Relaxed structures: Cs2LiFeC6N6

In Cs2LiFeC6N6, every Fe atom was replaced by Ru or Os. Each began in the structure of Cs2LiFeC6N6, and the atoms and the lattice relaxed within its symmetry.

Cs2LiFeC6N6 (Fm-3m), spin-polarized, unstable to distortion according to a learned potential, relaxed in PBEsol (VASP):
{"group": "Fm-3m", "cell": {"a": 10.436}, "sites": [["C", "24e", 0, 0, 0.32], ["Cs", "8c", 0.25, 0.25, 0.25], ["Fe", "4b", 0, 0, 0.5], ["Li", "4a", 0, 0, 0], ["N", "24e", 0, 0, 0.2073]]}

Cs2LiFeC6N6 (Fm-3m), spin-polarized, unstable to distortion according to a learned potential, relaxed in MS1 (VASP):
{"group": "Fm-3m", "cell": {"a": 10.585}, "sites": [["C", "24e", 0, 0, 0.319], ["Cs", "8c", 0.25, 0.25, 0.25], ["Fe", "4b", 0, 0, 0.5], ["Li", "4a", 0, 0, 0], ["N", "24e", 0, 0, 0.2085]]}

Cs2LiRuC6N6 (Fm-3m), spin-polarized, unstable to distortion according to a learned potential, relaxed in MS1 (VASP):
{"group": "Fm-3m", "cell": {"a": 10.791}, "sites": [["C", "24e", 0, 0, 0.3118], ["Cs", "8c", 0.25, 0.25, 0.25], ["Li", "4a", 0, 0, 0], ["N", "24e", 0, 0, 0.2033], ["Ru", "4b", 0, 0, 0.5]]}

Cs2LiOsC6N6 (Fm-3m), spin-polarized, unstable to distortion according to a learned potential, relaxed in MS1 (VASP):
{"group": "Fm-3m", "cell": {"a": 10.785}, "sites": [["C", "24e", 0, 0, 0.3121], ["Cs", "8c", 0.25, 0.25, 0.25], ["Li", "4a", 0, 0, 0], ["N", "24e", 0, 0, 0.2034], ["Os", "4b", 0, 0, 0.5]]}
